Relaxed structures: PbGe4O9

In PbGe4O9, every Ge atom was replaced by Si, Ti or Sn. Each began in the structure of PbGe4O9, and the atoms and the lattice relaxed within its symmetry.

PbTi4O9 (C2), held on the lattice of PbGe4O9, relaxed in HSE06:
{"group": "C2", "cell": {"a": 7.374, "b": 11.518, "c": 4.652, "beta": 114.86}, "sites": [["O", "2a", 0, 0.2534, 0], ["O", "4c", 0.0917, 0.8209, 0.8301], ["O", "4c", 0.1539, 0.5769, 0.9058], ["O", "4c", 0.1912, 0.4229, 0.5064], ["O", "4c", 0.1976, 0.6643, 0.4278], ["Pb", "2a", 0, 0.0003, 0], ["Ti", "2a", 0, 0.6838, 0], ["Ti", "2b", 0, 0.5272, 0.5], ["Ti", "4c", 0.2311, 0.2921, 0.3268]]}
